Crystal record: KCaBiI6 (P312)

The starting structure is a calculated one from the Alexandria database (agm005091803).

How was it computed?
Structure relaxed by r2SCAN in our DFT code. Also run on that structure: the hybrid HSE06 (VASP). Relaxed separately: PBEsol (our DFT code).

Computing times, on virtual CPUs of a shared AMD EPYC server
Method | k-points | One run
r2SCAN (our DFT code) | 4×4×4 | 86 s on 1 CPU
PBEsol (our DFT code) | 4×4×4 | 54 s on 1 CPU
r2SCAN+D3(BJ)-ATM (our DFT code) | 4×4×4 | 62 s on 1 CPU
DD-RSH-CAM (VASP) | 2×2×2 | not given
HSE06 (VASP) | 2×2×2 | not given
One run is the wall time to compute the 9-atom cell from scratch, at fixed geometry with those k-points, plus any analysis of its bands, orbitals and charges, which differs between methods. One run of DD-RSH-CAM (VASP) leaves out the run for its permittivity.

Spin-orbit coupling is left out of the properties listed below, though the crystal holds Bi and I. The formation energy's elemental references include the I2 molecule.

Where are the atoms?
The crystal is trigonal (P312). Its primitive cell in JSON:
{"lattice_angstrom": [[-3.9908, 6.9122, 0.0], [-3.9908, -6.9122, 0.0], [0.0, 0.0, 7.6459]], "species": ["K", "Ca", "I", "I", "I", "I", "I", "I", "Bi"], "fractional": [[0.0, 0.0, 0.0], [0.3333, 0.6667, 0.5], [0.3657, 0.0035, 0.7352], [0.9965, 0.3622, 0.7352], [0.6378, 0.6343, 0.7352], [0.9965, 0.6343, 0.2648], [0.6378, 0.0035, 0.2648], [0.3657, 0.3622, 0.2648], [0.6667, 0.3333, 0.5]]}

What does the calculation predict?
Band gap (eV): r2SCAN gives 3.20, HSE06 gives 3.65, PBEsol gives 2.81
Formation energy (eV/atom): r2SCAN gives −1.388, PBEsol gives −1.267
Volume per atom (Å³): r2SCAN gives 46.87, PBEsol gives 45.04
Bulk modulus (GPa): PBEsol gives 10

In r2SCAN the gap is nearly direct; the valence edge is mainly I p; the conduction edge is mainly Bi p and I p. OFR2 in the program VASP has no result, as it failed a test of convergence.

What is known of its stability?
At 0 K, r2SCAN finds a vibration that is very soft or unstable.